Crystal record: Ni6GaAs (P4/mmm)

Ni6GaAs was modelled from Ni6SnAs (P4/mmm) by replacing Sn by Ga.

How was it computed?
Structure relaxed by r2SCAN in a DFT program. Also run on that structure: the hybrid HSE06. Relaxed separately: PBEsol and the machine-learned potential PET-OMat-S.

Computing times, on virtual CPUs of a shared Intel Xeon server
Method | k-points | One run
r2SCAN | 11×11×5 | 82 s on 1 CPU
PBEsol | 11×11×5 | 67 s on 1 CPU
HSE06 | 9×9×4 | 67 s on 6 CPUs
HSE12s | 9×9×4 | 78 s on 6 CPUs
PET-OMat-S | n/a | under 1 s on 1 CPU
PBEsol+DMFT (w2dynamics) | 14×14×6 | not given
One run is the wall time to compute the 8-atom cell from scratch, at fixed geometry with those k-points, plus any analysis of its bands, orbitals and charges, which differs between methods. DMFT's k-points and times are for primitive cells, which can have fewer atoms, and one run covers its bands and all the iterations of its loop.

The properties listed below are for a state with no moment on Ni. HSE06 tends to make a metal's bands too wide and its moments too large, so a GGA is often nearer to measurement. The density of states is a broadened average over interpolated bands, and can be 20% or more from the value at the Fermi level itself.

Where are the atoms?
{"space_group": "P4/mmm (No. 123)", "abc_angstrom": [3.534, 3.534, 7.097], "angles": [90, 90, 90], "sites": [["Ni", "1a", 0, 0, 0], ["Ni", "1b", 0, 0, 0.5], ["Ni", "4i", 0, 0.5, 0.2516], ["As", "1d", 0.5, 0.5, 0.5], ["Ga", "1c", 0.5, 0.5, 0]]}

What does the calculation predict?
Property | r2SCAN | HSE06 | PBEsol | PET-OMat-S
Formation energy (eV/atom) | −0.225 | n/a | −0.296 | −0.246
Volume per atom (Å³) | 11.08 | n/a | 10.99 | 11.42
Bulk modulus (GPa) | n/a | n/a | 213 | 181
Density of states at E_F (states/eV per atom) | 0.68 | 0.42 | 0.68 | n/a
Shear modulus (GPa) | n/a | n/a | 90 | 81
Debye temperature from elasticity (K) | n/a | n/a | 464 | 442
Highest phonon at Γ (cm⁻¹) | n/a | n/a | 293 | 281

It has no band gap in r2SCAN, and the states at the Fermi level are mainly Ni d. It has none in HSE06 or HSE12s either. Dynamical mean-field theory (PBEsol+DMFT in w2dynamics; U = 8.5 eV and J = 0.93 eV on Ni d; a static U of 2 eV on As p) describes the paramagnet at 600 K. Such results depend on U and J, and some true Mott insulators stay metals. The paramagnet is a Fermi liquid. It has a mass enhancement of 1.6 and no large unscreened d moment.

What is known of its stability?
At 0 K, r2SCAN finds no imaginary vibration in a supercell of 256 atoms.